Relaxed structures: Sc4InN5

One point defect at a time was put into Sc4InN5: N vacancy (next to 2 In and 4 Sc); Sc vacancy (site 1 of 2); Sc vacancy (site 2 of 2). The perfect cell has 30 atoms. Its lattice was held, and the atoms relaxed.

A neutral N vacancy (next to 2 In and 4 Sc) in Sc4InN5 (C2/m), 30-atom cell, relaxed in PBE (VASP):
29
Lattice="5.3313 -4.8454 0.0069 5.3313 4.8454 0.0069 -3.8685 0 6.8695" pbc="T T T"
N 3.765 -1.615 0.743
N 9.128 0.002 0.719
N 3.797 1.613 0.712
Sc 2.426 0.005 1.371
Sc 7.757 1.611 1.377
Sc 7.766 -1.615 1.53
N 0.98 -1.615 2.117
N 6.324 -0.011 2.131
N 0.993 1.626 2.124
Sc -0.488 0.017 2.723
Sc 4.843 1.598 2.73
Sc 4.817 -1.615 2.813
N 3.377 3.23 3.437
N 3.386 -3.221 3.48
N 3.386 -0.009 3.48
Sc 1.88 -1.615 4.021
Sc 7.291 0.018 4.133
Sc 1.959 1.597 4.126
N 0.456 -0.01 4.749
N 5.756 -1.615 4.803
N 5.787 1.625 4.756
Sc -0.976 -1.615 5.487
Sc 4.454 0.101 5.469
Sc -0.877 1.514 5.462
N -2.348 0.005 6.149
N 2.983 1.61 6.156
In 1.53 -3.14 6.866
In 1.53 -0.091 6.866
In 1.437 3.23 6.872

A neutral Sc vacancy (site 1 of 2) in Sc4InN5 (C2/m), 30-atom cell, spin-polarized, relaxed in PBE (VASP):
29
Lattice="5.3313 -4.8454 0.0069 5.3313 4.8454 0.0069 -3.8685 0 6.8695" pbc="T T T"
N 3.791 -1.62 0.718
N 3.791 1.62 0.718
N 9.179 0 0.889
Sc 7.753 -1.598 1.356
Sc 2.404 0 1.351
Sc 7.753 1.598 1.356
N 0.988 -1.612 2.123
N 6.321 0 2.142
N 0.988 1.612 2.123
Sc 4.855 -1.595 2.799
Sc -0.475 0 2.795
Sc 4.855 1.595 2.799
N 3.354 0 3.285
N 3.422 -3.211 3.464
N 3.422 3.211 3.464
Sc 2.014 -1.577 4.139
Sc 2.014 1.577 4.139
Sc 7.212 0 4.174
N 5.889 -1.725 4.698
N 5.889 1.725 4.698
N 0.501 0 4.768
Sc -0.948 -1.679 5.489
Sc -0.948 1.679 5.489
N -2.361 0 6.119
N 2.899 -1.732 6.218
N 2.899 1.732 6.218
In 1.366 -3.273 6.846
In 1.552 0 6.836
In 1.366 3.273 6.846

A neutral Sc vacancy (site 2 of 2) in Sc4InN5 (C2/m), 30-atom cell, spin-polarized, relaxed in PBE (VASP):
29
Lattice="5.3313 -4.8454 0.0069 5.3313 4.8454 0.0069 -3.8685 0 6.8695" pbc="T T T"
In 5.353 3.23 0.048
In 5.329 -3.209 0.06
In 5.329 -0.021 0.06
N 3.766 -1.615 0.563
N 9.15 0.005 0.77
N 3.818 1.61 0.763
Sc 7.679 -1.615 1.426
Sc 2.498 -0.034 1.398
Sc 7.829 1.649 1.404
N 1.015 -1.615 2.129
N 6.42 0.109 2.08
N 1.089 1.507 2.073
Sc -0.481 0.058 2.743
Sc 4.85 1.557 2.75
N 3.367 3.23 3.422
N 3.302 -3.329 3.497
N 3.302 0.098 3.497
Sc 1.998 -1.615 4.085
Sc 7.22 -0.025 4.122
Sc 1.889 1.64 4.115
N 0.449 0.018 4.737
N 5.78 1.597 4.744
N 5.849 -1.615 4.914
Sc 4.36 -0.021 5.448
Sc -0.971 1.636 5.441
Sc -0.972 -1.615 5.45
N 2.983 -1.615 6.142
N -2.333 0.01 6.143
N 2.998 1.605 6.15
